Relaxed structures: Cr8Co

Biaxial strain was applied to Cr8Co in the (001) plane. Positive strain is tensile. The atoms and the rest of the lattice relaxed, so that the only stress is the imposed one.

Cr8Co (I4/mmm), +1.5% biaxial strain in the (001) plane, spin-polarized, relaxed in r2SCAN (VASP) (doubtful):
{"group": "I4/mmm", "cell": {"a": 8.594, "c": 2.804}, "sites": [["Co", "2a", 0, 0, 0], ["Cr", "8h", 0.167, 0.167, 0.5], ["Cr", "8i", 0, 0.3314, 0]]}

Cr8Co (I4/mmm), +1.5% biaxial strain in the (001) plane, spin-polarized, relaxed in PBEsol (VASP):
{"group": "I4/mmm", "cell": {"a": 8.539, "c": 2.788}, "sites": [["Co", "2a", 0, 0, 0], ["Cr", "8h", 0.1686, 0.1686, 0.5], ["Cr", "8i", 0, 0.3316, 0]]}

Cr8Co (I4/mmm), +3% biaxial strain in the (001) plane, spin-polarized, relaxed in r2SCAN (VASP) (doubtful):
{"group": "I4/mmm", "cell": {"a": 8.721, "c": 2.785}, "sites": [["Co", "2a", 0, 0, 0], ["Cr", "8h", 0.1666, 0.1666, 0.5], ["Cr", "8i", 0, 0.3315, 0]]}

Cr8Co (I4/mmm), +3% biaxial strain in the (001) plane, spin-polarized, relaxed in PBEsol (VASP):
{"group": "I4/mmm", "cell": {"a": 8.665, "c": 2.761}, "sites": [["Co", "2a", 0, 0, 0], ["Cr", "8h", 0.1688, 0.1688, 0.5], ["Cr", "8i", 0, 0.3318, 0]]}

Cr8Co (I4/mmm), +4.5% biaxial strain in the (001) plane, spin-polarized, relaxed in r2SCAN (VASP) (doubtful):
{"group": "I4/mmm", "cell": {"a": 8.848, "c": 2.78}, "sites": [["Co", "2a", 0, 0, 0], ["Cr", "8h", 0.1657, 0.1657, 0.5], ["Cr", "8i", 0, 0.3305, 0]]}

Cr8Co (I4/mmm), +4.5% biaxial strain in the (001) plane, spin-polarized, relaxed in PBEsol (VASP):
{"group": "I4/mmm", "cell": {"a": 8.792, "c": 2.734}, "sites": [["Co", "2a", 0, 0, 0], ["Cr", "8h", 0.169, 0.169, 0.5], ["Cr", "8i", 0, 0.332, 0]]}

Cr8Co (I4/mmm), +4.5% biaxial strain in the (001) plane, other dimensions held, spin-polarized, relaxed in r2SCAN (VASP) (doubtful):
{"group": "I4/mmm", "cell": {"a": 8.848, "c": 2.83}, "sites": [["Co", "2a", 0, 0, 0], ["Cr", "8h", 0.1639, 0.1639, 0.5], ["Cr", "8i", 0, 0.3262, 0]]}

Cr8Co (I4/mmm), +4.5% biaxial strain in the (001) plane, other dimensions held, spin-polarized, relaxed in PBEsol (VASP):
{"group": "I4/mmm", "cell": {"a": 8.792, "c": 2.817}, "sites": [["Co", "2a", 0, 0, 0], ["Cr", "8h", 0.1691, 0.1691, 0.5], ["Cr", "8i", 0, 0.3321, 0]]}
